Relaxed structures: SiO2

In SiO2, a fraction x of the Si atoms was replaced by Ge. Every composition used one cell of 24 atoms with 8 of these sites, and the atoms and the lattice relaxed.

SiO2 (P212121), relaxed in HSE06 (VASP):
{"group": "P2_12_12_1", "cell": {"a": 7.076, "b": 7.161, "c": 7.162}, "sites": [["O", "4a", 0.0788, 0.173, 0.1641], ["O", "4a", 0.0802, 0.6722, 0.6655], ["O", "4a", 0.1695, 0.4136, 0.4235], ["O", "4a", 0.1715, 0.9161, 0.9216], ["Si", "4a", 0.0001, 0.0417, 0.9992], ["Si", "4a", 0.2491, 0.2496, 0.2917]]}

Si3GeO8 (P21212), relaxed in HSE06 (VASP):
{"group": "P2_12_12", "cell": {"a": 7.093, "b": 7.165, "c": 7.203}, "sites": [["Ge", "2a", 0, 0, 0.4741], ["O", "4c", 0.0522, 0.1874, 0.3332], ["O", "4c", 0.1007, 0.6526, 0.8052], ["O", "4c", 0.1592, 0.4008, 0.0609], ["O", "4c", 0.1937, 0.9492, 0.6095], ["Si", "2b", 0, 0.5, 0.936], ["Si", "4c", 0.2308, 0.295, 0.245]]}

Si3GeO8 (P21212), relaxed in PBEsol (VASP):
{"group": "P2_12_12", "cell": {"a": 7.011, "b": 7.092, "c": 7.127}, "sites": [["Ge", "2a", 0, 0, 0.4632], ["O", "4c", 0.0447, 0.1924, 0.3187], ["O", "4c", 0.0886, 0.6636, 0.7959], ["O", "4c", 0.1722, 0.4149, 0.0556], ["O", "4c", 0.2019, 0.959, 0.5986], ["Si", "2b", 0, 0.5, 0.9293], ["Si", "4c", 0.2333, 0.304, 0.2453]]}

Si3GeO8 (P21212), relaxed in r2SCAN (VASP):
{"group": "P2_12_12", "cell": {"a": 6.92, "b": 7.035, "c": 7.073}, "sites": [["Ge", "2a", 0, 0, 0.4562], ["O", "4c", 0.0451, 0.1932, 0.3108], ["O", "4c", 0.083, 0.6687, 0.7954], ["O", "4c", 0.1773, 0.423, 0.0548], ["O", "4c", 0.2035, 0.9594, 0.5936], ["Si", "2b", 0, 0.5, 0.9275], ["Si", "4c", 0.2357, 0.3085, 0.2442]]}

SiGeO4 (C2221), relaxed in HSE06 (VASP):
{"group": "C222_1", "cell": {"a": 7.173, "b": 7.189, "c": 7.095}, "sites": [["Ge", "4a", 0.1937, 0, 0], ["O", "8c", 0.0512, 0.182, 0.9327], ["O", "8c", 0.1749, 0.437, 0.6937], ["Si", "4b", 0, 0.3062, 0.75]]}

SiGe3O8 (P21212), relaxed in HSE06 (VASP):
{"group": "P2_12_12", "cell": {"a": 7.142, "b": 7.192, "c": 7.221}, "sites": [["Ge", "2a", 0, 0, 0.5493], ["Ge", "4c", 0.2396, 0.6898, 0.7556], ["O", "4c", 0.0397, 0.8099, 0.6916], ["O", "4c", 0.0675, 0.3292, 0.2018], ["O", "4c", 0.1796, 0.5615, 0.9494], ["O", "4c", 0.2001, 0.034, 0.4179], ["Si", "2b", 0, 0.5, 0.0715]]}

SiGe3O8 (P21212), relaxed in PBEsol (VASP):
{"group": "P2_12_12", "cell": {"a": 7.059, "b": 7.074, "c": 7.094}, "sites": [["Ge", "2a", 0, 0, 0.9408], ["Ge", "4c", 0.1814, 0.2584, 0.2556], ["O", "4c", 0.023, 0.208, 0.0723], ["O", "4c", 0.0469, 0.3107, 0.4554], ["O", "4c", 0.1803, 0.5562, 0.7119], ["O", "4c", 0.1966, 0.9676, 0.7938], ["Si", "2b", 0, 0.5, 0.5783]]}

SiGe3O8 (P21212), relaxed in r2SCAN (VASP):
{"group": "P2_12_12", "cell": {"a": 7.002, "b": 7.032, "c": 7.07}, "sites": [["Ge", "2a", 0, 0, 0.5629], ["Ge", "4c", 0.2424, 0.6786, 0.7564], ["O", "4c", 0.0324, 0.803, 0.7093], ["O", "4c", 0.0544, 0.3185, 0.2123], ["O", "4c", 0.1902, 0.544, 0.9564], ["O", "4c", 0.2082, 0.0225, 0.4293], ["Si", "2b", 0, 0.5, 0.0804]]}
